Orthorhombic Zn3Ge3As4F4 from first principles

Zn3Ge3As4F4 was modelled from Zn3Ge3P4Cl4 (Imm2; itself made from In3S4 by substitution) by replacing Cl by F, then replacing P by As.

How was it computed?
PBE: plane-wave DFT (VASP), gave the structure
SevenNet-l3i5: machine-learned potential, relaxed for itself

Computing times, on virtual CPUs of a shared server
Method | k-points | One run
PBE (VASP) | 6×6×6 | 3.9 min on 6 CPUs
SevenNet-l3i5 | n/a | 3.2 s on 1 CPU
One run is the wall time to compute the 14-atom cell from scratch, at fixed geometry with those k-points, plus any analysis of its bands, orbitals and charges, which differs between methods.

A machine-learned potential finds that this structure, once disturbed, distorts and gains at least 102 meV per atom. The density of states is a broadened average over interpolated bands, and can be 20% or more from the value at the Fermi level itself.

What does the calculation predict?
Method | Formation energy (eV/atom) | Volume per atom (Å³) | Density of states within 0.4 eV of E_F (states/eV per atom)
PBE | −0.711 | 21.17 | 0.13
SevenNet-l3i5 | −0.752 | 20.54 | n/a

It has no band gap in PBE, and the states at the Fermi level are mainly As p and Ge p.

What is known of its stability?
At 0 K, SevenNet-l3i5 finds it unstable, with imaginary vibration at the zone centre (down to 63i cm⁻¹).

Where are the atoms?
Orthorhombic, Imm2 (No. 44), with a = 7.898 Å, b = 7.975 Å, c = 9.412 Å
As 4c (0.275, 0, 0.635), 4c (0.209, 0, 0.128)
F 4d (0, 0.340, 0.396), 4d (0, 0.303, 0.872)
Zn 2b (1/2, 0, 0.235), 4d (0, 0.250, 0.083)
Ge 4c (0.296, 0, 0.889), 2a (0, 0, 0.509)